Relaxed structures: Fe2Co3Ni2

The outermost plane of Fe on both faces of a (100) film of Fe2Co3Ni2 was replaced by Mn, Cu or Ru. The film has 14 atoms in its cell. They relaxed, at the in-plane lattice that an earlier step gave it.

A (100) film of Fe2Co3Ni2, about 8 Å thick (on the ordered crystal's own axes), spin-polarized, relaxed in PBEsol:
14
Lattice="3.5041 0 0 0 5.529 0 0 0 20.0751" pbc="T T F"
Fe 0 4.356 6.617
Co 1.752 2.733 7.093
Ni 0 1.088 7.535
Co 1.752 4.941 8.083
Ni 0 3.25 8.698
Co 1.752 1.602 9.159
Fe 0 5.495 9.727
Fe 1.752 3.8 10.348
Co 0 2.165 10.916
Ni 1.752 0.516 11.377
Co 0 4.354 11.992
Ni 1.752 2.679 12.54
Co 0 1.034 12.982
Fe 1.752 4.939 13.458

A (100) film of Fe2Co3Ni2, about 8 Å thick (on the ordered crystal's own axes), spin-polarized, relaxed in r2SCAN:
14
Lattice="3.5041 0 0 0 5.529 0 0 0 20.0751" pbc="T T F"
Fe 0 4.409 6.574
Co 1.752 2.695 7.016
Ni 0 1.091 7.488
Co 1.752 4.943 8.044
Ni 0 3.219 8.658
Co 1.752 1.577 9.154
Fe 0 5.5 9.736
Fe 1.752 3.795 10.339
Co 0 2.189 10.921
Ni 1.752 0.547 11.417
Co 0 4.353 12.032
Ni 1.752 2.675 12.587
Co 0 1.072 13.059
Fe 1.752 4.887 13.501

A (100) film of Fe2Co3Ni2, about 8 Å thick (on the ordered crystal's own axes), with Mn for the outermost Fe, spin-polarized, relaxed in PBEsol:
14
Lattice="3.5041 0 0 0 5.529 0 0 0 19.8422" pbc="T T F"
Mn 0 4.443 6.353
Co 1.752 2.694 7.008
Ni 0 1.114 7.45
Co 1.752 4.948 7.991
Ni 0 3.264 8.562
Co 1.752 1.604 9.078
Fe 0 5.486 9.603
Fe 1.752 3.809 10.239
Co 0 2.162 10.764
Ni 1.752 0.503 11.281
Co 0 4.347 11.851
Ni 1.752 2.653 12.392
Co 0 1.072 12.835
Mn 1.752 4.853 13.49

A (100) film of Fe2Co3Ni2, about 8 Å thick (on the ordered crystal's own axes), with Mn for the outermost Fe, spin-polarized, relaxed in r2SCAN:
14
Lattice="3.5041 0 0 0 5.529 0 0 0 19.8422" pbc="T T F"
Mn 0 4.408 6.143
Co 1.752 2.665 6.916
Ni 0 1.073 7.407
Co 1.752 4.971 7.854
Ni 0 3.249 8.518
Co 1.752 1.589 9.072
Fe 0 5.487 9.615
Fe 1.752 3.809 10.228
Co 0 2.177 10.77
Ni 1.752 0.518 11.325
Co 0 4.325 11.988
Ni 1.752 2.693 12.435
Co 0 1.101 12.927
Mn 1.752 4.887 13.699

A (100) film of Fe2Co3Ni2, about 8 Å thick (on the ordered crystal's own axes), with Cu for the outermost Fe, spin-polarized, relaxed in PBEsol:
14
Lattice="3.5041 0 0 0 5.529 0 0 0 19.8422" pbc="T T F"
Cu 0 4.388 6.424
Co 1.752 2.729 7.023
Ni 0 1.111 7.454
Co 1.752 4.931 8.007
Ni 0 3.248 8.567
Co 1.752 1.598 9.07
Fe 0 5.492 9.602
Fe 1.752 3.803 10.24
Co 0 2.168 10.772
Ni 1.752 0.518 11.275
Co 0 4.365 11.835
Ni 1.752 2.656 12.388
Co 0 1.038 12.819
Cu 1.752 4.908 13.418

A (100) film of Fe2Co3Ni2, about 8 Å thick (on the ordered crystal's own axes), with Cu for the outermost Fe, spin-polarized, relaxed in r2SCAN:
14
Lattice="3.5041 0 0 0 5.529 0 0 0 19.8422" pbc="T T F"
Cu 0 4.325 6.3
Co 1.752 2.666 6.936
Ni 0 1.059 7.41
Co 1.752 4.96 7.851
Ni 0 3.221 8.506
Co 1.752 1.558 9.065
Fe 0 5.482 9.624
Fe 1.752 3.813 10.218
Co 0 2.209 10.777
Ni 1.752 0.545 11.336
Co 0 4.335 11.991
Ni 1.752 2.708 12.432
Co 0 1.101 12.907
Cu 1.752 4.971 13.542

A (100) film of Fe2Co3Ni2, about 8 Å thick (on the ordered crystal's own axes), with Ru for the outermost Fe, spin-polarized, relaxed in PBEsol:
14
Lattice="3.5041 0 0 0 5.529 0 0 0 19.8422" pbc="T T F"
Ru 0 4.324 6.386
Co 1.752 2.728 6.968
Ni 0 1.081 7.388
Co 1.752 4.935 7.98
Ni 0 3.246 8.578
Co 1.752 1.589 9.034
Fe 0 5.51 9.619
Fe 1.752 3.785 10.223
Co 0 2.177 10.808
Ni 1.752 0.521 11.264
Co 0 4.361 11.862
Ni 1.752 2.685 12.454
Co 0 1.039 12.874
Ru 1.752 4.971 13.456

A (100) film of Fe2Co3Ni2, about 8 Å thick (on the ordered crystal's own axes), with Ru for the outermost Fe, spin-polarized, relaxed in r2SCAN:
14
Lattice="3.5041 0 0 0 5.529 0 0 0 19.8422" pbc="T T F"
Ru 0 4.401 6.3
Co 1.752 2.682 6.91
Ni 0 1.082 7.351
Co 1.752 4.929 7.914
Ni 0 3.22 8.53
Co 1.752 1.559 9.032
Fe 0 5.508 9.634
Fe 1.752 3.787 10.208
Co 0 2.207 10.81
Ni 1.752 0.546 11.313
Co 0 4.367 11.929
Ni 1.752 2.684 12.491
Co 0 1.084 12.932
Ru 1.752 4.895 13.543
